Relaxed structures: PtGe3Se3Te

In PtGe3Se3Te, every Ge atom was replaced by Cd, Hg or Pb. Each began in the structure of PtGe3Se3Te, and the atoms and the lattice relaxed within its symmetry.

PtCd3Se3Te (P4/mmm), held on the lattice of PtGe3Se3Te, relaxed in PBEsol (GPAW):
{"group": "P4/mmm", "cell": {"a": 5.535, "c": 5.451}, "sites": [["Cd", "1a", 0, 0, 0], ["Cd", "2e", 0, 0.5, 0.5], ["Pt", "1c", 0.5, 0.5, 0], ["Se", "1b", 0, 0, 0.5], ["Se", "2f", 0, 0.5, 0], ["Te", "1d", 0.5, 0.5, 0.5]]}
